Nb2MoN3 (Amm2)

Nb2MoN3 was built from Nb2WN3 (Amm2; itself made from NbN by substitution) by replacing W by Mo.

Structure relaxed by r2SCAN in the program VASP. Relaxed separately: PBE (Quantum ESPRESSO) and the machine-learned potential MACE-MPA-0.

Computing times, on virtual CPUs of a shared server
Method | k-points | One run
r2SCAN (VASP) | 11×6×11 | not given
r2SCAN (GPAW) | 11×6×11 | 44 min on 8 CPUs
PBE (Quantum ESPRESSO) | 11×6×11 | not given
MACE-MPA-0 | n/a | under 1 s on 1 CPU
One run is the wall time to compute the 12-atom cell from scratch, at fixed geometry with those k-points, plus any analysis of its bands, orbitals and charges, which differs between methods.

The density of states is a broadened average over interpolated bands, and can be 20% or more from the value at the Fermi level itself. The orbitals' densities at the program's own Fermi level add up to more than the r2SCAN density of states. Two such values in three are over 10% too low, and some by half.

Property | r2SCAN | PBE | MACE-MPA-0
Formation energy (eV/atom) | −1.063 | −0.884 | −0.834
Volume per atom (Å³) | 10.60 | 10.66 | 10.62
Bulk modulus (GPa) | n/a | n/a | 408
Density of states within 0.4 eV of E_F (states/eV per atom) | 0.32 | 0.34 | n/a

It has no band gap in r2SCAN, and the states at the Fermi level are mainly Mo d and Nb d.

At 0 K, MACE-MPA-0 finds no imaginary vibration in a supercell of 24 atoms.

The crystal is orthorhombic (Amm2). Its primitive cell in POSCAR format:
Nb2MoN3
1.0
0 0 2.9279
5.7179 0 0
0 7.5977 -1.464
N Nb Mo
6 4 2
Direct
0.112 0.7462 0.2239
0.112 0.2538 0.2239
0.7776 0.7479 0.5552
0.7776 0.2521 0.5552
0.4439 0.7453 0.8878
0.4439 0.2547 0.8878
0.5554 0.5 0.1109
0.5558 0 0.1117
0.2223 0 0.4446
0.8887 0 0.7773
0.2236 0.5 0.4471
0.8874 0.5 0.7747